Relaxed structures: Ti3Zn2Ga

Films of Ti3Zn2Ga with (110) faces were cut to different thicknesses. Each has the bulk's composition, and bare surfaces. The in-plane lattice was held at the bulk's, and all atoms relaxed.

Ti3Zn2Ga (P4/mmm), relaxed in PBEsol:
{"group": "P4/mmm", "cell": {"a": 2.785, "c": 11.53}, "sites": [["Ga", "1d", 0.5, 0.5, 0.5], ["Ti", "1a", 0, 0, 0], ["Ti", "2g", 0, 0, 0.3337], ["Zn", "2h", 0.5, 0.5, 0.166]]}

The (110) surface of Ti3Zn2Ga (P4/mmm), 4.0 Å film, relaxed in r2SCAN:
12
Lattice="11.5644 0 0 0 3.9785 0 0 0 14.9774" pbc="T T F"
Ga 5.782 0 6.38
Ti 4 1.989 6.514
Ti 7.564 1.989 6.514
Ti 0 1.989 6.576
Zn 1.975 0 6.666
Zn 9.589 0 6.666
Zn 1.975 1.989 8.311
Zn 9.589 1.989 8.311
Ti 0 0 8.402
Ti 4 0 8.463
Ti 7.564 0 8.463
Ga 5.782 1.989 8.598

The (110) surface of Ti3Zn2Ga (P4/mmm), 4.0 Å film, relaxed in PBEsol:
12
Lattice="11.5289 0 0 0 3.9386 0 0 0 14.9774" pbc="T T F"
Ga 5.764 0 6.402
Ti 3.958 1.969 6.529
Ti 7.571 1.969 6.529
Ti 0 1.969 6.578
Zn 1.963 0 6.653
Zn 9.566 0 6.653
Zn 1.963 1.969 8.325
Zn 9.566 1.969 8.325
Ti 0 0 8.399
Ti 3.958 0 8.449
Ti 7.571 0 8.449
Ga 5.764 1.969 8.576

The (110) surface of Ti3Zn2Ga (P4/mmm), 5.9 Å film, relaxed in r2SCAN:
18
Lattice="11.5644 0 0 0 3.9785 0 0 0 16.9548" pbc="T T F"
Ga 5.782 0 6.347
Ti 3.935 1.989 6.483
Ti 7.63 1.989 6.483
Zn 1.957 0 6.615
Zn 9.607 0 6.615
Ti 0 1.989 6.554
Ti 0 0 8.477
Ti 3.93 0 8.477
Ti 7.634 0 8.477
Zn 1.967 1.989 8.477
Ga 5.782 1.989 8.477
Zn 9.598 1.989 8.477
Zn 1.957 0 10.339
Zn 9.607 0 10.339
Ti 0 1.989 10.401
Ti 3.935 1.989 10.472
Ti 7.63 1.989 10.472
Ga 5.782 0 10.608

The (110) surface of Ti3Zn2Ga (P4/mmm), 5.9 Å film, relaxed in PBEsol:
18
Lattice="11.5289 0 0 0 3.9386 0 0 0 16.9548" pbc="T T F"
Ga 5.764 0 6.375
Ti 3.91 1.969 6.513
Ti 7.619 1.969 6.513
Zn 1.945 0 6.612
Zn 9.584 0 6.612
Ti 0 1.969 6.576
Ti 0 0 8.477
Ti 3.902 0 8.477
Ti 7.626 0 8.477
Zn 1.955 1.969 8.477
Ga 5.764 1.969 8.477
Zn 9.573 1.969 8.477
Zn 1.945 0 10.343
Zn 9.584 0 10.343
Ti 0 1.969 10.379
Ti 3.91 1.969 10.442
Ti 7.619 1.969 10.442
Ga 5.764 0 10.58

The (110) surface of Ti3Zn2Ga (P4/mmm), 7.9 Å film, relaxed in r2SCAN:
24
Lattice="11.5644 0 0 0 3.9785 0 0 0 18.9322" pbc="T T F"
Ga 5.782 0 6.368
Ti 3.897 1.989 6.495
Ti 7.668 1.989 6.495
Zn 1.93 0 6.597
Zn 9.635 0 6.597
Ti 0 1.989 6.552
Ga 5.782 1.989 8.416
Ti 0 0 8.496
Ti 3.894 0 8.479
Ti 7.67 0 8.479
Zn 1.943 1.989 8.451
Zn 9.622 1.989 8.451
Ti 0 1.989 10.436
Zn 1.943 0 10.482
Ga 5.782 0 10.516
Zn 9.622 0 10.482
Ti 3.894 1.989 10.453
Ti 7.67 1.989 10.453
Zn 1.93 1.989 12.335
Zn 9.635 1.989 12.335
Ti 0 0 12.38
Ti 3.897 0 12.437
Ti 7.668 0 12.437
Ga 5.782 1.989 12.564

The (110) surface of Ti3Zn2Ga (P4/mmm), 7.9 Å film, relaxed in PBEsol:
24
Lattice="11.5289 0 0 0 3.9386 0 0 0 18.9322" pbc="T T F"
Ga 5.764 0 6.401
Ti 3.875 1.969 6.531
Ti 7.654 1.969 6.531
Zn 1.922 0 6.617
Zn 9.607 0 6.617
Ti 0 1.969 6.575
Ga 5.764 1.969 8.428
Ti 0 0 8.502
Ti 3.877 0 8.488
Ti 7.652 0 8.488
Zn 1.934 1.969 8.466
Zn 9.595 1.969 8.466
Ti 0 1.969 10.43
Ti 3.877 1.969 10.444
Ti 7.652 1.969 10.444
Zn 1.934 0 10.466
Ga 5.764 0 10.505
Zn 9.595 0 10.466
Zn 1.922 1.969 12.316
Zn 9.607 1.969 12.316
Ti 0 0 12.357
Ti 3.875 0 12.401
Ti 7.654 0 12.401
Ga 5.764 1.969 12.531
